Relaxed structures: YGa6

One point defect at a time was put into YGa6: Y-on-Ga antisite (5-fold site); Ga vacancy (3-fold site); Ga interstitial. The perfect cell has 28 atoms. Its lattice was held, and the atoms relaxed.

YGa6 (P4/nbm), relaxed in r2SCAN:
{"group": "P4/nbm", "origin": 2, "cell": {"a": 5.925, "c": 7.514}, "sites": [["Ga", "4g", 0.25, 0.25, 0.1617], ["Ga", "8m", 0.0663, 0.5663, 0.3507], ["Y", "2c", 0.25, 0.75, 0]]}

YGa6 (P4/nbm), relaxed in r2SCAN+rVV10+SOC:
{"group": "P4/nbm", "origin": 2, "cell": {"a": 5.892, "c": 7.493}, "sites": [["Ga", "4g", 0.25, 0.25, 0.1617], ["Ga", "8m", 0.0674, 0.5674, 0.3512], ["Y", "2c", 0.25, 0.75, 0]]}

A neutral Y-on-Ga antisite (5-fold site) in YGa6 (P4/nbm), 28-atom cell, relaxed in r2SCAN:
{"group": "I4", "cell": {"a": 8.379, "c": 15.029}, "sites": [["Ga", "2a", 0, 0, 0.417], ["Ga", "2a", 0, 0, 0.5787], ["Ga", "2a", 0, 0, 0.9608], ["Ga", "4b", 0, 0.5, 0.0699], ["Ga", "4b", 0, 0.5, 0.4101], ["Ga", "8c", 0.0143, 0.2313, 0.8271], ["Ga", "8c", 0.0421, 0.2466, 0.3184], ["Ga", "8c", 0.0857, 0.7462, 0.6658], ["Ga", "8c", 0.1186, 0.689, 0.1827], ["Y", "2a", 0, 0, 0.1544], ["Y", "8c", 0.2462, 0.2505, 0.4883]]}

A neutral Y-on-Ga antisite (5-fold site) in YGa6 (P4/nbm), 28-atom cell, relaxed in PBEsol:
{"group": "I4", "cell": {"a": 8.291, "c": 15.015}, "sites": [["Ga", "2a", 0, 0, 0.4147], ["Ga", "2a", 0, 0, 0.5773], ["Ga", "2a", 0, 0, 0.9589], ["Ga", "4b", 0, 0.5, 0.0674], ["Ga", "4b", 0, 0.5, 0.4072], ["Ga", "8c", 0.0421, 0.2301, 0.827], ["Ga", "8c", 0.0743, 0.2444, 0.3154], ["Ga", "8c", 0.0872, 0.7483, 0.6684], ["Ga", "8c", 0.1087, 0.6873, 0.1846], ["Y", "2a", 0, 0, 0.1529], ["Y", "8c", 0.2437, 0.2512, 0.4913]]}

A neutral Y-on-Ga antisite (5-fold site) in YGa6 (P4/nbm), 28-atom cell, relaxed in r2SCAN+rVV10+SOC:
{"group": "I4", "cell": {"a": 8.332, "c": 14.986}, "sites": [["Ga", "2a", 0, 0, 0.4169], ["Ga", "2a", 0, 0, 0.5787], ["Ga", "2a", 0, 0, 0.9601], ["Ga", "4b", 0, 0.5, 0.0697], ["Ga", "4b", 0, 0.5, 0.41], ["Ga", "8c", 0.0167, 0.2314, 0.827], ["Ga", "8c", 0.0461, 0.2461, 0.3179], ["Ga", "8c", 0.0863, 0.7462, 0.6661], ["Ga", "8c", 0.1176, 0.6886, 0.1833], ["Y", "2a", 0, 0, 0.1537], ["Y", "8c", 0.2459, 0.2505, 0.4886]]}

A neutral Ga vacancy (3-fold site) in YGa6 (P4/nbm), 28-atom cell, relaxed in r2SCAN:
27
Lattice="-5.9245 5.9245 0 -5.9245 -5.9245 0 5.9245 0 7.5143" pbc="T T T"
Y -5.803 -3.084 0.044
Y -2.967 0.004 0.002
Y -5.832 2.87 -0.001
Y -8.902 0.016 0.104
Ga -5.833 -0.122 1.165
Ga -2.841 2.871 1.165
Ga -2.769 -2.858 1.269
Ga -0.104 -0.193 1.269
Ga -4.375 -4.512 2.506
Ga -7.345 -1.541 2.577
Ga -7.375 1.415 2.554
Ga -4.583 1.621 2.618
Ga -4.377 4.412 2.554
Ga -3.935 -1.179 2.671
Ga -1.784 0.973 2.671
Ga -5.012 -1.938 4.786
Ga -2.379 -0.584 4.795
Ga -1.024 2.05 4.786
Ga -2.062 5.024 4.839
Ga -1.152 -4.12 4.966
Ga 1.158 -1.81 4.966
Ga 1.697 1.265 4.975
Ga -4.312 1.35 5.078
Ga -2.877 -2.809 6.235
Ga -0.153 -0.085 6.235
Ga -5.947 -0.118 6.349
Ga -2.844 2.985 6.349

A neutral Ga vacancy (3-fold site) in YGa6 (P4/nbm), 28-atom cell, relaxed in PBEsol:
27
Lattice="-5.8628 5.8628 0 -5.8628 -5.8628 0 5.8628 0 7.5077" pbc="T T T"
Y -5.806 -2.988 0.002
Y -5.814 2.883 0.013
Y -8.826 0.032 0.063
Ga -5.839 -0.089 1.211
Ga -2.842 2.908 1.211
Ga -2.721 -2.774 1.256
Ga -0.158 -0.211 1.256
Ga -4.56 -4.234 2.469
Ga -7.54 1.223 2.581
Ga -4.626 1.695 2.619
Ga -4.155 4.609 2.581
Ga -6.906 -1.889 2.681
Ga -3.886 -1.111 2.711
Ga -1.82 0.954 2.711
Ga -1.05 -3.882 4.845
Ga 0.951 -1.881 4.845
Ga -1.987 -0.944 4.772
Ga -2.033 4.964 4.776
Ga -4.912 -1.854 4.872
Ga 1.77 1.162 4.88
Ga -1.077 1.981 4.872
Ga -4.072 1.141 4.986
Ga -2.922 -2.857 6.293
Ga -5.937 0.006 6.327
Ga -0.075 -0.009 6.293
Ga -2.938 3.006 6.327
Y 2.892 0.039 7.504

A neutral Ga vacancy (3-fold site) in YGa6 (P4/nbm), 28-atom cell, relaxed in r2SCAN+rVV10+SOC:
27
Lattice="-5.8917 5.8917 0 -5.8917 -5.8917 0 5.8917 0 7.4931" pbc="T T T"
Y -5.773 -3.065 0.048
Y -8.855 0.017 0.108
Ga -5.81 -0.119 1.167
Ga -2.827 2.864 1.167
Ga -2.748 -2.835 1.261
Ga -0.111 -0.198 1.261
Ga -4.359 -4.478 2.494
Ga -7.234 -1.603 2.596
Ga -7.348 1.393 2.551
Ga -4.555 1.609 2.612
Ga -4.339 4.403 2.551
Ga -3.905 -1.168 2.671
Ga -1.778 0.959 2.671
Ga -4.994 -1.917 4.775
Ga -2.324 -0.622 4.79
Ga -1.029 2.048 4.775
Ga -2.09 5.036 4.797
Ga -1.115 -4.047 4.939
Ga 1.101 -1.831 4.939
Ga 1.691 1.255 4.953
Ga -4.256 1.31 5.063
Ga -2.873 -2.801 6.225
Ga -0.145 -0.072 6.225
Ga -5.934 -0.107 6.324
Ga -2.839 2.988 6.324
Y 2.933 0.013 7.491
Y 0.087 2.859 7.491

A neutral Ga interstitial in YGa6 (P4/nbm), 28-atom cell, relaxed in r2SCAN (doubtful: the result may have an error that comes from the set-up or the analysis):
29
Lattice="-5.9245 5.9245 0 -5.9245 -5.9245 0 5.9245 0 7.5143" pbc="T T T"
Y -8.785 0.102 0.129
Y -2.86 0.102 0.129
Y -5.822 -2.86 0.269
Ga -2.869 -2.777 1.334
Ga -5.74 0.093 1.334
Ga 0.019 0.111 1.334
Ga -2.851 2.982 1.334
Ga -4.301 -4.381 2.599
Ga -7.342 -1.34 2.6
Ga -0.958 -1.8 2.718
Ga -7.493 1.393 2.713
Ga -4.761 2.003 2.717
Ga -4.151 4.735 2.713
Ga -3.818 -0.856 2.778
Ga -1.902 1.06 2.778
Ga -5.821 -2.861 3.885
Ga 2.106 1.061 4.995
Ga -1.902 5.068 4.995
Ga -0.959 -3.92 5.057
Ga 1.162 -1.799 5.057
Ga -1.57 -1.188 5.06
Ga -4.151 1.393 5.061
Ga -4.303 -1.34 5.174
Ga -1.418 1.545 5.174
Ga -2.869 -2.942 6.439
Ga -5.905 0.093 6.44
Ga 0.184 0.111 6.439
Ga -2.851 3.147 6.44
Y 0.102 3.064 7.505

A neutral Ga interstitial in YGa6 (P4/nbm), 28-atom cell, relaxed in PBEsol (doubtful: the result may have an error that comes from the set-up or the analysis):
29
Lattice="-5.8628 5.8628 0 -5.8628 -5.8628 0 5.8628 0 7.5077" pbc="T T T"
Y -8.693 0.101 0.13
Y -2.831 0.102 0.129
Y -5.761 -2.831 0.263
Ga -2.819 -2.737 1.326
Ga -5.671 0.111 1.326
Ga 0.008 0.09 1.326
Ga -2.84 2.941 1.326
Ga -4.273 -4.32 2.57
Ga -7.247 -1.346 2.573
Ga -0.914 -1.815 2.729
Ga -7.465 1.327 2.737
Ga -4.741 2.012 2.729
Ga -4.056 4.736 2.737
Ga -3.787 -0.856 2.784
Ga -1.873 1.058 2.784
Ga -5.759 -2.833 3.881
Ga -0.917 -3.847 5.038
Ga 1.117 -1.812 5.038
Ga -1.608 -1.121 5.027
Ga 2.073 1.06 4.983
Ga -4.058 1.329 5.032
Ga -1.875 5.009 4.981
Ga -4.278 -1.344 5.195
Ga -1.385 1.549 5.195
Ga -2.819 -2.92 6.44
Ga -5.855 0.111 6.441
Ga 0.191 0.09 6.44
Ga -2.84 3.126 6.441
Y 0.102 3.032 7.505

A neutral Ga interstitial in YGa6 (P4/nbm), 28-atom cell, relaxed in r2SCAN+rVV10+SOC (doubtful: the result may have an error that comes from the set-up or the analysis):
29
Lattice="-5.8917 5.8917 0 -5.8917 -5.8917 0 5.8917 0 7.4931" pbc="T T T"
Y -8.736 0.102 0.129
Y -2.845 0.102 0.129
Y -5.79 -2.844 0.267
Ga -2.85 -2.761 1.329
Ga -5.708 0.095 1.329
Ga 0.019 0.108 1.329
Ga -2.838 2.965 1.329
Ga -4.278 -4.356 2.59
Ga -7.301 -1.334 2.591
Ga -0.95 -1.792 2.712
Ga -7.456 1.381 2.709
Ga -4.737 1.994 2.712
Ga -4.123 4.714 2.709
Ga -3.799 -0.854 2.771
Ga -1.889 1.057 2.771
Ga -5.789 -2.845 3.875
Ga -0.951 -3.897 5.04
Ga 1.154 -1.792 5.04
Ga -1.566 -1.177 5.042
Ga 2.092 1.058 4.98
Ga -4.124 1.381 5.043
Ga -1.889 5.038 4.98
Ga -4.28 -1.333 5.161
Ga -1.409 1.537 5.161
Ga -2.851 -2.926 6.423
Ga -5.873 0.095 6.423
Ga 0.184 0.108 6.423
Ga -2.838 3.13 6.423
Y 0.102 3.047 7.484
